Relaxed structures: Sb4Se4I3Cl

In Sb4Se4I3Cl, every Se atom was replaced by S or Te. Each began in the structure of Sb4Se4I3Cl, and the atoms and the lattice relaxed within its symmetry.

Sb4S4I3Cl (Cm), relaxed in rVV10:
{"group": "Cm", "cell": {"a": 25.86, "b": 4.081, "c": 7.028, "beta": 95.12}, "sites": [["Cl", "2a", 0.1742, 0.5, 0.8879], ["I", "2a", 0.1907, 0, 0.4037], ["I", "2a", 0.3113, 0, 0.1005], ["I", "2a", 0.3127, 0.5, 0.6061], ["S", "2a", 0.0522, 0, 0.6864], ["S", "2a", 0.0531, 0.5, 0.1816], ["S", "2a", 0.4497, 0, 0.8161], ["S", "2a", 0.4503, 0.5, 0.3176], ["Sb", "2a", 0.1055, 0.5, 0.5353], ["Sb", "2a", 0.106, 0, 0.0318], ["Sb", "2a", 0.3968, 0.5, 0.9665], ["Sb", "2a", 0.3976, 0, 0.4665]]}

Sb4Te4I3Cl (Cm), relaxed in rVV10:
{"group": "Cm", "cell": {"a": 27.15, "b": 4.33, "c": 7.477, "beta": 95.17}, "sites": [["Cl", "2a", 0.3195, 0, 0.1092], ["I", "2a", 0.193, 0, 0.3945], ["I", "2a", 0.1947, 0.5, 0.9025], ["I", "2a", 0.305, 0.5, 0.5974], ["Sb", "2a", 0.1165, 0.5, 0.5393], ["Sb", "2a", 0.1176, 0, 0.0393], ["Sb", "2a", 0.379, 0.5, 0.9641], ["Sb", "2a", 0.3809, 0, 0.4555], ["Te", "2a", 0.053, 0, 0.685], ["Te", "2a", 0.0537, 0.5, 0.1847], ["Te", "2a", 0.4419, 0, 0.8152], ["Te", "2a", 0.4453, 0.5, 0.3133]]}

Sb4S4I3Cl (Cm), held on the lattice of Sb4Se4I3Cl, relaxed in r2SCAN+D3(BJ):
{"group": "Cm", "cell": {"a": 26.757, "b": 4.091, "c": 7.058, "beta": 95.01}, "sites": [["Cl", "2a", 0.3308, 0, 0.1314], ["I", "2a", 0.182, 0, 0.3998], ["I", "2a", 0.183, 0.5, 0.9029], ["I", "2a", 0.313, 0.5, 0.5772], ["S", "2a", 0.0539, 0, 0.6899], ["S", "2a", 0.0547, 0.5, 0.1929], ["S", "2a", 0.4424, 0.5, 0.2968], ["S", "2a", 0.4456, 0, 0.8289], ["Sb", "2a", 0.1024, 0.5, 0.5397], ["Sb", "2a", 0.1031, 0, 0.0404], ["Sb", "2a", 0.3906, 0, 0.4405], ["Sb", "2a", 0.3984, 0.5, 0.9595]]}

Sb4S4I3Cl (Cm), held on the lattice of Sb4Se4I3Cl, relaxed in rVV10:
{"group": "Cm", "cell": {"a": 26.288, "b": 4.17, "c": 7.194, "beta": 95.16}, "sites": [["Cl", "2a", 0.3298, 0, 0.1187], ["I", "2a", 0.1844, 0, 0.3934], ["I", "2a", 0.1853, 0.5, 0.8967], ["I", "2a", 0.3118, 0.5, 0.5937], ["S", "2a", 0.0513, 0, 0.683], ["S", "2a", 0.0518, 0.5, 0.1843], ["S", "2a", 0.4455, 0, 0.8201], ["S", "2a", 0.4461, 0.5, 0.3112], ["Sb", "2a", 0.1016, 0.5, 0.5328], ["Sb", "2a", 0.1022, 0, 0.0332], ["Sb", "2a", 0.3947, 0, 0.4632], ["Sb", "2a", 0.3956, 0.5, 0.9697]]}
